Computed properties of Ag2AlGaO4 (P2/m)

Ag2AlGaO4 was modelled from AgAlO2 (R-3m) by making a 1 + 1 superlattice of Al and Sc (11-20) planes, then replacing Sc by Ga.

HSE06: hybrid DFT (our DFT code), gave the structure
r2SCAN: meta-GGA DFT (our DFT code), relaxed for itself
SevenNet-0: machine-learned potential, relaxed for itself

Computing times, on virtual CPUs of a shared AMD EPYC server
Method | k-points | One run
HSE06 (our DFT code) | 8×5×4 | 73 s on 2 CPUs
r2SCAN (our DFT code) | 8×5×4 | 47 s on 1 CPU
SCAN (VASP) | 8×5×4 | not given
TASK (VASP) | 8×5×4 | not given
revM11 (VASP) | 5×3×2 | not given
SevenNet-0 | n/a | under 1 s on 1 CPU
One run is the wall time to compute the 8-atom cell from scratch, at fixed geometry with those k-points, plus any analysis of its bands, orbitals and charges, which differs between methods.

The crystal is monoclinic (P2/m). Its primitive cell in JSON:
{"lattice_angstrom": [[0.0, 0.0, -2.9409], [1.3436, -4.9245, 0.0], [-6.3772, 0.0225, 0.0]], "species": ["O", "O", "O", "O", "Ga", "Al", "Ag", "Ag"], "fractional": [[0.0, 0.8955, 0.6585], [0.5, 0.3766, 0.6588], [0.0, 0.1045, 0.3415], [0.5, 0.6234, 0.3412], [0.0, 0.5, 0.5], [0.5, 0.0, 0.5], [0.0, 0.0, 0.0], [0.5, 0.5, 0.0]]}

Al has 6 O at 1.92 to 1.94 Å; Ga has 6 O at 1.98 to 2.00 Å.

Band gap (eV): HSE06 gives 2.42, r2SCAN gives 1.48
Formation energy (eV/atom): HSE06 gives −1.648, r2SCAN gives −1.797, SevenNet-0 gives −1.619
Volume per atom (Å³): HSE06 gives 11.53, r2SCAN gives 11.49, SevenNet-0 gives 11.95
Bulk modulus (GPa): SevenNet-0 gives 138
Harmonic-mean electron mass (m_e): r2SCAN gives 0.425
Shear modulus (GPa): SevenNet-0 gives 45

In HSE06 the gap is nearly direct. revM11 typically makes a semiconductor's gap 4.3 eV too wide. The hybrid revM11 in the program VASP disagrees on the band gap, giving 8.33 eV.

At 0 K, PBEsol in our DFT code finds no imaginary vibration at the zone centre.